Orthorhombic TaTi4Pt3 from first principles

This crystal was built from Ta5Pt3 (Cmmm) by replacing 80% of the Ta by Ti in an ordered pattern.

The geometry is from r2SCAN (VASP, 450 eV cutoff) under symmetry constraints. Single-point runs followed with the hybrid HSE06 (VASP). Values from PBEsol (VASP) and the machine-learned potential MACE-MPA-0 follow a separate relaxation.

Computing times, on virtual CPUs of a shared Intel Xeon server
Method | k-points | One run
r2SCAN (VASP) | 7×7×9 | 4.2 min on 2 CPUs
PBEsol (VASP) | 7×7×9 | 4.8 min on 1 CPU
LAK (VASP) | 7×7×9 | 8.6 min on 1 CPU
HSE06 (VASP) | 6×6×8 | 78 min on 16 CPUs
MACE-MPA-0 | n/a | under 1 s on 1 CPU
One run is the wall time to compute the 8-atom cell from scratch, at fixed geometry with those k-points, plus any analysis of its bands, orbitals and charges, which differs between methods. HSE06 (VASP) takes its exact exchange from every second k-point along each axis.

HSE06 tends to make a metal's bands too wide and its moments too large, so a GGA is often nearer to measurement. The density of states is a broadened average over interpolated bands, and can be 20% or more from the value at the Fermi level itself.

data_TaTi4Pt3
_symmetry_space_group_name_H-M 'Cmmm'
_symmetry_Int_Tables_number 65
_cell_length_a 7.82
_cell_length_b 8.218
_cell_length_c 3.98
_cell_angle_alpha 90
_cell_angle_beta 90
_cell_angle_gamma 90
loop_
_atom_site_label
_atom_site_fract_x
_atom_site_fract_y
_atom_site_fract_z
Ta1 0 0 0
Ti1 0.25 0.25 0
Ti2 0.2688 0 0.5
Pt1 0 0.5 0
Pt2 0 0.2461 0.5

Property | r2SCAN | HSE06 | PBEsol | MACE-MPA-0
Formation energy (eV/atom) | −0.712 | n/a | −0.668 | −0.690
Volume per atom (Å³) | 15.99 | n/a | 15.59 | 16.10
Density of states within 0.4 eV of E_F (states/eV per atom) | 1.09 | 0.70 | 1.20 | n/a

It has no band gap in r2SCAN, and the states at the Fermi level are mainly Ti d. It has none in HSE06 either. The force field EAM has no result, as it relaxes the crystal to another structure.

At 0 K, MACE-MPA-0 finds it unstable, with imaginary vibration at the zone centre (down to 34i cm⁻¹).